Crystal record: Hf2Ta3NbC6 (P2/m)

The starting structure is that of HfC (Fm-3m), with 1/2 of the Hf replaced by Ta and 1/6 of the Hf replaced by Nb in one ordered arrangement.

How was it computed?
The geometry is from r2SCAN (VASP, 520 eV cutoff) under symmetry constraints. Values from PBEsol (Quantum ESPRESSO) and the machine-learned potential PET-OMat-S follow a separate relaxation.

Computing times, on virtual CPUs of a shared Intel Xeon server
Method | k-points | One run
r2SCAN (VASP) | 5×9×4 | not given
r2SCAN (GPAW) | 5×9×4 | 3 min on 8 CPUs
PBEsol (Quantum ESPRESSO) | 5×9×4 | not given
rSCAN (GPAW) | 5×9×4 | 3 min on 8 CPUs
PET-OMat-S | n/a | under 1 s on 1 CPU
One run is the wall time to compute the 12-atom cell from scratch, at fixed geometry with those k-points, plus any analysis of its bands, orbitals and charges, which differs between methods.

The formation energy's elemental references include diamond-cubic C. The density of states is a broadened average over interpolated bands, and can be 20% or more from the value at the Fermi level itself.

Where are the atoms?
data_Hf2Ta3NbC6
_symmetry_space_group_name_H-M 'P2/m'
_symmetry_Int_Tables_number 10
_cell_length_a 5.538
_cell_length_b 3.199
_cell_length_c 7.816
_cell_angle_alpha 90
_cell_angle_beta 90.11
_cell_angle_gamma 90
loop_
_atom_site_label
_atom_site_fract_x
_atom_site_fract_y
_atom_site_fract_z
C1 0.5 0 0
C2 0 0.5 0
C3 0.1602 0 0.3366
C4 0.3273 0.5 0.6666
Nb1 0.5 0 0.5
Hf1 0.3327 0.5 0.1703
Ta1 0.1679 0 0.8315
Ta2 0 0.5 0.5

What does the calculation predict?
Property | Method and value
Formation energy (eV/atom) | r2SCAN gives −0.899, PBEsol gives −0.811, PET-OMat-S gives −0.773
Volume per atom (Å³) | r2SCAN gives 11.54, PBEsol gives 11.33, PET-OMat-S gives 11.64
Bulk modulus (GPa) | PET-OMat-S gives 280
Density of states within 0.4 eV of E_F (states/eV per atom) | r2SCAN gives 0.28, PBEsol gives 0.29

It has no band gap in r2SCAN.

What is known of its stability?
At 0 K, PET-OMat-S finds no imaginary vibration in a supercell of 24 atoms.